WNb3Si3Ge (Pm)

WNb3Si3Ge was derived from WTi3Si3Ge (Pm; itself made from TiSi by substitution) by replacing Ti by Nb.

Method
We optimised the atoms and lattice with plane-wave PBEsol, keeping the symmetry. For comparison we relaxed it with the machine-learned potential PET-OMat-S.

Computing times, on virtual CPUs of a shared Intel Xeon server
Method | k-points | One run
PBEsol | 8×13×5 | 3.5 min on 1 CPU
r2SCAN | 8×13×5 | 2.9 min on 1 CPU
HSE06 | 7×11×4 | 2.1 min on 6 CPUs
HISS | 7×11×4 | 2.5 min on 6 CPUs
PET-OMat-S | n/a | under 1 s on 1 CPU
One run is the wall time to compute the 8-atom cell from scratch, at fixed geometry with those k-points, plus any analysis of its bands, orbitals and charges, which differs between methods.

The resistivity is only the part that phonons cause in a perfect, ordered crystal, by the Boltzmann equation with harmonic phonons and no thermal expansion. In tests, half of 74 compounds measured 1.1 to 2 times r2SCAN's value, or 1.2 to 2.1 times PBEsol's, in part from their defects. A quarter measured more, carbides often several times as much, and a few about a third less than was computed. Spin-orbit coupling is left out, and can matter with W: in tests with Ta, W, Re, Ir and Pt, leaving it out put the resistivity 4 to 36% low. The mean over directions is the inverse of the mean conductivity, and is near a polycrystal's value. A review of the runs doubts the resistivity from phonons at 300 K (mean over directions) from r2SCAN, as the k-mesh, or the interpolation on it, may be too coarse.

Structure
The crystal is monoclinic (Pm). Its primitive cell in extended XYZ format, in Å:
8
Lattice="5.4746 0 0.0069 0 2.9478 0 0.0091 0 7.7587" pbc="T T T"
Si 1.856 0 5.772
Si 4.838 1.474 5.813
Si 4.537 1.474 1.965
Nb 0.211 0 3.771
Nb 2.967 1.474 7.607
Nb 0.21 0 0.108
Ge 2.121 0 1.982
W 2.972 1.474 4.043

Properties
Method | Formation energy (eV/atom) | Volume per atom (Å³) | Resistivity from phonons at 300 K (mean over directions), in μΩ cm | Bulk modulus (GPa)
PBEsol | −0.301 | 15.65 | 29.7 | 183
PET-OMat-S | −0.225 | 16.32 | n/a | 162

It has no band gap in PBEsol, and the states at the Fermi level are mainly Nb d and W d. It has none in HSE06 or HISS either.

Stability
At 0 K, PBEsol finds no imaginary vibration in a supercell of 192 atoms.